Relaxed structures: MgCaZnO3

One point defect at a time was put into MgCaZnO3: O vacancy (next to 3 Mg and 1 Zn); Zn vacancy. The perfect cell has 24 atoms. Its lattice was held, and the atoms relaxed.

A neutral O vacancy (next to 3 Mg and 1 Zn) in MgCaZnO3 (P3m1), 24-atom cell, relaxed in PBEsol (VASP):
{"group": "P3m1", "cell": {"a": 6.728, "c": 8.305}, "sites": [["Ca", "1b", "1/3", "2/3", 0.9979], ["Ca", "3d", 0.3317, 0.1659, 0.0017], ["Mg", "1c", "2/3", "1/3", 0.6545], ["Mg", "3d", 0.1722, 0.3443, 0.6494], ["O", "1b", "1/3", "2/3", 0.2707], ["O", "1c", "2/3", "1/3", 0.8922], ["O", "3d", 0.1659, 0.3318, 0.8849], ["O", "3d", 0.331, 0.1655, 0.2742], ["O", "3d", 0.5006, 0.0011, 0.5836], ["Zn", "1a", 0, 0, 0.3835], ["Zn", "3d", 0.5012, 0.0025, 0.345]]}

A neutral Zn vacancy in MgCaZnO3 (P3m1), 24-atom cell, spin-polarized, relaxed in PBEsol (VASP):
{"group": "P3m1", "cell": {"a": 6.728, "c": 8.305}, "sites": [["Ca", "1b", "1/3", "2/3", 0.0067], ["Ca", "3d", 0.336, 0.168, 0.995], ["Mg", "1c", "2/3", "1/3", 0.6478], ["Mg", "3d", 0.1686, 0.3372, 0.6538], ["O", "1a", 0, 0, 0.6163], ["O", "1b", "1/3", "2/3", 0.2796], ["O", "1c", "2/3", "1/3", 0.8821], ["O", "3d", 0.0015, 0.5008, 0.5846], ["O", "3d", 0.1694, 0.3388, 0.8916], ["O", "3d", 0.3784, 0.1892, 0.2645], ["Zn", "3d", 0.0001, 0.5, 0.35]]}
